Relaxed structures: U4Te3O4

The amount of N in U4Te3O4 was varied, by putting it in place of one O atom in cells of 22 and 11 atoms. In each cell the atoms and the lattice relaxed.

U4Te3O4 (I4/mmm), spin-polarized, relaxed in PBEsol (our DFT code):
{"group": "I4/mmm", "cell": {"a": 3.927, "c": 26.942}, "sites": [["O", "8g", 0, 0.5, 0.1095], ["Te", "2a", 0, 0, 0], ["Te", "4e", 0, 0, 0.2868], ["U", "4e", 0, 0, 0.158], ["U", "4e", 0, 0, 0.4315]]}

U4Te3O4 (I4/mmm), spin-polarized, relaxed in MS-B86bl (VASP):
{"group": "I4/mmm", "cell": {"a": 3.942, "c": 27.205}, "sites": [["O", "8g", 0, 0.5, 0.1095], ["Te", "2a", 0, 0, 0], ["Te", "4e", 0, 0, 0.2865], ["U", "4e", 0, 0, 0.1587], ["U", "4e", 0, 0, 0.4315]]}

U4Te3O4 (I4/mmm), spin-polarized, relaxed in r2SCAN (VASP) (doubtful: it relaxed to a cell whose proportions differ from the given one's by over 8%):
{"group": "I4/mmm", "cell": {"a": 3.985, "c": 30.033}, "sites": [["O", "8g", 0, 0.5, 0.1031], ["Te", "2a", 0, 0, 0], ["Te", "4e", 0, 0, 0.2988], ["U", "4e", 0, 0, 0.1499], ["U", "4e", 0, 0, 0.4334]]}

U4Te3O4 (I4/mmm), spin-polarized, relaxed in HSE06 (our DFT code):
{"group": "I4/mmm", "cell": {"a": 4.096, "c": 27.88}, "sites": [["O", "8g", 0, 0.5, 0.1063], ["Te", "2a", 0, 0, 0], ["Te", "4e", 0, 0, 0.2918], ["U", "4e", 0, 0, 0.1606], ["U", "4e", 0, 0, 0.4239]]}

N substituting for O in U4Te3O4 (I4/mmm), 12.5% N, spin-polarized, relaxed in PBEsol (our DFT code):
22
Lattice="3.9154 3.9146 0 3.9154 -3.9146 0 1.9577 1.9573 -13.5152" pbc="T T T"
U 3.915 0 -11.665
U 3.916 3.914 -11.665
O 5.873 0 -10.553
O 3.915 1.957 -10.551
O 7.831 1.957 -10.55
O 5.873 3.915 -10.55
U 5.872 -1.957 -9.241
U 5.874 1.957 -9.241
Te 3.915 0.003 -7.749
Te 3.915 3.912 -7.749
Te 5.866 -1.957 -5.762
Te 5.881 1.957 -5.762
U 3.915 0.037 -4.24
U 3.915 3.878 -4.24
O 3.915 -1.957 -2.957
O 1.958 0 -2.973
O 5.873 0 -2.973
N 3.915 1.957 -2.987
U 1.996 1.957 -1.872
U 5.835 1.957 -1.872
Te 3.915 0.006 0.001
Te 3.915 3.908 0.001

N substituting for O in U4Te3O4 (I4/mmm), 25% N, spin-polarized, relaxed in PBEsol (our DFT code):
11
Lattice="0 -3.902 0 -3.9022 0 0 1.9511 -1.951 -13.5646" pbc="T T T"
U 0 -3.902 -11.711
O -1.951 -3.902 -10.588
O 0 -1.951 -10.586
U -1.951 -1.951 -9.273
Te 0 -3.902 -7.777
Te -1.951 -1.951 -5.778
U 0 -3.902 -4.225
O -1.951 -3.902 -2.993
N 0 -1.951 -2.994
U -1.951 -1.951 -1.901
Te 0 0 0.001

N substituting for O in U4Te3O4 (I4/mmm), 25% N, spin-polarized, relaxed in MS-B86bl (VASP):
11
Lattice="0 -3.918 0 -3.9189 0 0 1.9594 -1.959 -13.6941" pbc="T T T"
Te 1.959 -1.959 -13.691
U 0 -3.918 -11.818
O -1.959 -3.918 -10.687
O 0 -1.959 -10.686
U -1.959 -1.959 -9.342
Te 0 -3.918 -7.842
Te -1.959 -1.959 -5.84
U 0 -3.918 -4.275
O -1.959 -3.918 -3.024
N 0 -1.959 -3.028
U -1.959 -1.959 -1.931
